Crystal record: Ni2Ga2S5 (P63/mmc)

This crystal was derived from Fe2Ga2S5 (P63/mmc) by replacing Fe by Ni.

VASP relaxed the cell in r2SCAN+rVV10, with PBE PAW potentials (S, Ni, Ga_d), a 500 eV cutoff, Gaussian smearing of 0.1 eV.

Computing times, on virtual CPUs of a shared AMD EPYC server
Method | k-points | One run
r2SCAN+rVV10 (VASP) | 10×10×1 | not given
HSE06 (VASP) | 6×6×1 | not given
PBEsol+DMFT (w2dynamics) | 10×10×1 | 13 min on 8 CPUs
One run is the wall time to compute the 18-atom cell from scratch, at fixed geometry with those k-points, plus any analysis of its bands, orbitals and charges, which differs between methods. DMFT's k-points and times are for primitive cells, which can have fewer atoms, and one run covers its bands and all the iterations of its loop.

The properties listed below are for a state with no moment on Ni. Bulk Ni2Ga2S5 was computed without spin, since parallel spins gain little or nothing in it. At its relaxed geometry under rev-vdW-DF2, an antiparallel start keeps its moments and ends about 10 meV per magnetic atom lower, which may be the k-mesh's error, so whether it is magnetic is left open. The formation energy's elemental references include the S8 molecule. The density of states is a broadened average over interpolated bands, and can be 20% or more from the value at the Fermi level itself.

Hexagonal, P63/mmc (No. 194), with a = 3.567 Å, c = 28.780 Å
S 2c (1/3, 2/3, 1/4), 4f (1/3, 2/3, 0.0551), 4f (2/3, 1/3, 0.1687)
Ni 4e (0, 0, 0.2038)
Ga 4f (2/3, 1/3, 0.0917)

Property | r2SCAN+rVV10
Formation energy (eV/atom) | −0.641
Volume per atom (Å³) | 17.62
Density of states within 0.4 eV of E_F (states/eV per atom) | 0.46

It has no band gap in r2SCAN+rVV10, and the states at the Fermi level are mainly Ni d and S p. Dynamical mean-field theory (PBEsol+DMFT in w2dynamics; U = 8.5 eV and J = 0.93 eV on Ni d; a static U of 3 eV on S p) describes the paramagnet at 600 K. Such results depend on U and J, and some true Mott insulators stay metals. The paramagnet is a Fermi liquid. It has a mass enhancement of 1.6 and no large unscreened d moment.